Relaxed structures: V3Sb2

In V3Sb2, a fraction x of the Sb atoms was replaced by Bi. Every composition used one cell of 10 atoms with 4 of these sites, and the atoms and the lattice relaxed.

V3Sb2 (R-3m), relaxed in r2SCAN (VASP):
{"group": "R-3m", "cell": {"a": 5.492, "c": 20.447}, "sites": [["Sb", "6c", 0, 0, 0.1112], ["Sb", "6c", 0, 0, 0.331], ["V", "18h", 0.0187, 0.5094, 0.1103]]}

V3Sb2 (R-3m), relaxed in PBEsol (GPAW):
{"group": "R-3m", "cell": {"a": 5.451, "c": 20.211}, "sites": [["Sb", "6c", 0, 0, 0.1103], ["Sb", "6c", 0, 0, 0.3312], ["V", "18h", 0.0166, 0.5083, 0.1103]]}

V3Sb2 (R-3m), relaxed in LDA (CP2K):
{"group": "R-3m", "cell": {"a": 5.417, "c": 20.122}, "sites": [["Sb", "6c", 0, 0, 0.1115], ["Sb", "6c", 0, 0, 0.3305], ["V", "18h", 0.0207, 0.5104, 0.1103]]}

V6BiSb3 (R3m), unstable to distortion according to a learned potential, relaxed in PBEsol (GPAW):
{"group": "R3m", "cell": {"a": 5.509, "c": 20.002}, "sites": [["Bi", "3a", 0, 0, 0.8983], ["Sb", "3a", 0, 0, 0.1081], ["Sb", "3a", 0, 0, 0.3305], ["Sb", "3a", 0, 0, 0.6686], ["V", "9b", 0.0168, 0.5084, 0.1102], ["V", "9b", 0.176, 0.352, 0.2213]]}

V6BiSb3 (R3m), unstable to distortion according to a learned potential, relaxed in LDA (CP2K):
{"group": "R3m", "cell": {"a": 5.476, "c": 19.934}, "sites": [["Bi", "3a", 0, 0, 0.896], ["Sb", "3a", 0, 0, 0.1099], ["Sb", "3a", 0, 0, 0.3298], ["Sb", "3a", 0, 0, 0.6695], ["V", "9b", 0.022, 0.511, 0.1101], ["V", "9b", 0.1784, 0.3568, 0.2215]]}

V3BiSb (R-3m), unstable to distortion according to a learned potential, relaxed in PBEsol (GPAW):
{"group": "R-3m", "cell": {"a": 5.578, "c": 19.726}, "sites": [["Bi", "6c", 0, 0, 0.0988], ["Sb", "6c", 0, 0, 0.3307], ["V", "18h", 0.0195, 0.5097, 0.1122]]}

V3BiSb (R-3m), unstable to distortion according to a learned potential, relaxed in LDA (CP2K):
{"group": "R-3m", "cell": {"a": 5.543, "c": 19.684}, "sites": [["Bi", "6c", 0, 0, 0.1017], ["Sb", "6c", 0, 0, 0.3298], ["V", "18h", 0.0247, 0.5124, 0.1118]]}

V6Bi3Sb (R3m), relaxed in PBEsol (GPAW):
{"group": "R3m", "cell": {"a": 5.591, "c": 20.081}, "sites": [["Bi", "3a", 0, 0, 0.1012], ["Bi", "3a", 0, 0, 0.3303], ["Bi", "3a", 0, 0, 0.8996], ["Sb", "3a", 0, 0, 0.6696], ["V", "9b", 0.0167, 0.5084, 0.1129], ["V", "9b", 0.1799, 0.3597, 0.2202]]}

V6Bi3Sb (R3m), relaxed in LDA (CP2K):
{"group": "R3m", "cell": {"a": 5.558, "c": 20.008}, "sites": [["Bi", "3a", 0, 0, 0.1031], ["Bi", "3a", 0, 0, 0.6706], ["Bi", "3a", 0, 0, 0.8961], ["Sb", "3a", 0, 0, 0.3294], ["V", "9b", 0.0331, 0.5165, 0.1128], ["V", "9b", 0.1776, 0.3551, 0.2208]]}

V3Bi2 (R-3m), relaxed in PBEsol (GPAW):
{"group": "R-3m", "cell": {"a": 5.605, "c": 20.448}, "sites": [["Bi", "6c", 0, 0, 0.1026], ["Bi", "6c", 0, 0, 0.33], ["V", "18h", 0.0244, 0.5122, 0.114]]}

V3Bi2 (R-3m), relaxed in LDA (CP2K):
{"group": "R-3m", "cell": {"a": 5.572, "c": 20.358}, "sites": [["Bi", "6c", 0, 0, 0.1053], ["Bi", "6c", 0, 0, 0.3289], ["V", "18h", 0.0312, 0.5156, 0.1135]]}
